Pb5SnSSe5 (Cm)

The starting structure is that of PbSe (Fm-3m), with 1/6 of the Pb replaced by Sn and 1/6 of the Se replaced by S in one ordered arrangement.

Method
r2SCAN: meta-GGA DFT (VASP), gave the structure
HSE06: hybrid DFT (VASP), at the r2SCAN geometry
PBEsol: plane-wave DFT (GPAW), relaxed for itself

Computing times, on virtual CPUs of a shared Intel Xeon server
Method | k-points | One run
r2SCAN (VASP) | 6×3×6 | not given
r2SCAN (GPAW) | 6×3×6 | 35 min on 8 CPUs
PBEsol (GPAW) | 6×3×6 | 6.1 min on 8 CPUs
GLLB-SC (GPAW) | 6×3×6 | 5.5 min on 2 CPUs
TM (VASP) | 6×3×6 | not given
HSE06 (VASP) | 4×2×4 | not given
One run is the wall time to compute the 12-atom cell from scratch, at fixed geometry with those k-points, plus any analysis of its bands, orbitals and charges, which differs between methods.

Spin-orbit coupling is left out of the properties listed below, though the crystal holds Pb. The formation energy's elemental references include the S8 molecule.

Properties
Band gap (eV): r2SCAN gives 0.45, HSE06 gives 0.62
Formation energy (eV/atom): r2SCAN gives −0.631, PBEsol gives −0.517
Volume per atom (Å³): r2SCAN gives 28.77, PBEsol gives 27.43

In r2SCAN the gap is direct; the valence edge is mainly Se p and Pb s; the conduction edge is mainly Pb p and Se s. Local-orbital PBEsol in the program GPAW disagrees on the band gap, giving 0.18 eV.

Stability
At 0 K, the machine-learned potential PET-MAD-S 1.6 finds no imaginary vibration in a supercell of 24 atoms.

Structure
The crystal is monoclinic (Cm). Its primitive cell in extended XYZ format, in Å:
12
Lattice="0 4.3246 0 -2.0128 0 8.4313 9.4736 -2.1623 -0.0206" pbc="T T T"
S 2.841 0 0.689
Se 4.453 2.162 7.73
Se 1.943 0 4.922
Se 7.937 0 6.404
Se 8.914 0 2.086
Se 5.422 2.162 3.497
Sn -1.858 0 8.42
Pb 5.011 0 5.621
Pb 1.525 2.162 7.039
Pb 2.522 2.162 2.711
Pb -0.966 0 4.19
Pb 6.014 0 1.37

Sn has 1 S at 2.78 and 5 Se at 2.96 to 3.23 Å.